Magnetic moments of EuAu3Al7 (R-3c)

The starting structure is that of PrAu3Al7 (R-3c), with Pr replaced by Eu.

Method
VASP relaxed the atoms and the lattice in PBE+U, with PBE PAW potentials (Al, Eu, Au), a 520 eV cutoff, Gaussian smearing of 0.1 eV, U = 6 eV on Eu f and 4×4×4 k-points along the computed cell's own vectors. The spins are collinear and spin–orbit coupling is left out, so no moment has an orbital part. An atom's moment is the part within a sphere round it, so the atoms' moments needn't add up to the cell's. In a test, a search of spin orders like the one below ended with antiparallel spins for three in four known antiferromagnets, and with parallel ones for seven in eight ferromagnets.

Computing times, on virtual CPUs of a shared Intel Xeon server
Method | k-points | Work | Runs | Total CPU time
PBE+U (VASP) | 4×4×4 | 1 cell of 22 atoms, relaxed | 3 | 4.9 h
A total includes any relaxation, mostly from another method's geometry, and further runs for band edges, spin states, other properties or references, whose cells and meshes can differ.

The PBE+U formation energy is against the pure elements, each relaxed by the same method, and has no fitted corrections. In a test on known compounds, such values lay typically 0.05 eV per atom from measured enthalpies, and over 0.18 in one case of ten. It doesn't show whether the crystal is stable against other compounds.

Structure
The crystal is trigonal (R-3c). Its 22-atom cell in extended XYZ format, in Å:
22
Lattice="4.0759 2.3532 7.1621 -4.0759 2.3532 7.1621 0 -4.7064 7.1621" pbc="T T T"
Al -0.882 1.382 7.794
Al 1.638 0.073 7.794
Al -0.756 -1.455 7.794
Al -2.438 2.281 10.112
Al 3.194 0.971 10.112
Al -0.756 -3.252 10.112
Al 0.882 -1.382 13.693
Al -1.638 -0.073 13.693
Al 0 0 16.115
Al 0 0 5.372
Al 0.756 3.252 11.375
Al -3.194 -0.971 11.375
Al 2.438 -2.281 11.375
Al 0.756 1.455 13.693
Eu 0 0 10.743
Eu 0 0 0
Au 2.765 0.082 12.534
Au -1.311 -2.435 12.534
Au -1.454 2.353 12.534
Au -2.765 -0.082 8.953
Au 1.311 2.435 8.953
Au 1.454 -2.353 8.953

Spin moments in μB, in the same order of atoms:
PBE+U: 0.00 0.00 0.00 0.00 0.00 0.00 0.00 0.00 0.00 0.00 0.00 0.00 0.00 0.00 6.71 6.71 0.00 0.00 0.00 0.00 0.00 0.00

Results
Net spin moment of the 22-atom cell: PBE+U gives 14.27 μB
Formation energy: PBE+U gives −0.469 eV/atom
Volume: PBE+U gives 18.73 Å³ per atom

In PBE+U the state given has parallel spins, and no gap or one of under 0.1 eV. Its spins started with sizes of 7 μB on Eu. The crystal was first relaxed from a start with parallel spins, and one other pattern of signs was then tried at that geometry. The first state is the one given. The other had antiparallel spins that cancel, and lay 4 meV per atom of Eu above it. So small a difference leaves the true order open. The relaxation kept the symmetry of the atoms and their starting spins. Any distortions of under 0.02 Å were then averaged out.